Relaxed structures: SnGeTe2

Films of SnGeTe2 with (010) faces were cut to different thicknesses. Each has the bulk's composition, and bare surfaces. Indices refer to the conventional cell of the ordered crystal (Cm). On the cubic axes of the simpler crystal in which Ge and Sn aren't told apart, (010) is of the type {110}. The in-plane lattice was held at the bulk's, and all atoms relaxed.

SnGeTe2 (Cm), relaxed in PBEsol (GPAW):
{"group": "Cm", "cell": {"a": 7.498, "b": 4.294, "c": 7.463, "beta": 109.39}, "sites": [["Ge", "2a", 0.004, 0, 0.0045], ["Sn", "2a", 0.008, 0.5, 0.5042], ["Te", "2a", 0.2692, 0.5, 0.2381], ["Te", "2a", 0.2818, 0, 0.7741]]}

The (010) surface of SnGeTe2 (Cm), 4.3 Å film, relaxed in PBEsol (GPAW):
8
Lattice="7.4626 -0.0001 0 -2.4796 7.0773 0 0 0 15.1502" pbc="T T F"
Te 3.83 5.174 6.448
Te 1.149 1.683 6.45
Sn 1.254 6.965 6.741
Ge 6.225 3.425 6.951
Ge 4.985 6.963 8.199
Sn 2.494 3.426 8.409
Te 5.069 1.635 8.702
Te -0.091 5.222 8.7

The (010) surface of SnGeTe2 (Cm), 6.5 Å film, relaxed in PBEsol (GPAW):
12
Lattice="7.4626 -0.0001 0 -2.4796 7.0773 0 0 0 17.3004" pbc="T T F"
Sn 3.549 0.012 6.511
Te 1.24 1.533 6.561
Te 3.976 5.124 6.588
Ge 6.028 3.597 6.799
Te 5.104 1.576 8.65
Sn 2.527 3.349 8.65
Te 0.031 5.194 8.65
Ge -2.378 6.938 8.65
Ge 6.028 3.597 10.501
Te 1.24 1.533 10.739
Te 3.976 5.124 10.712
Sn 3.549 0.012 10.789

The (010) surface of SnGeTe2 (Cm), 8.6 Å film, relaxed in PBEsol (GPAW):
16
Lattice="7.4626 -0.0001 0 -2.4796 7.0773 0 0 0 19.4507" pbc="T T F"
Te 1.173 1.587 6.4
Te 3.922 5.189 6.414
Sn 1.177 6.996 6.718
Ge 6.152 3.495 6.879
Sn 2.472 3.436 8.326
Ge 4.965 6.993 8.257
Te 5.111 1.639 8.666
Te -0.059 5.159 8.699
Te 1.181 1.621 10.752
Te 3.871 5.178 10.785
Sn 1.233 6.975 11.125
Ge 6.205 3.454 11.194
Ge 4.912 7.034 12.572
Sn 2.417 3.458 12.733
Te 5.162 1.65 13.037
Te -0.067 5.126 13.05
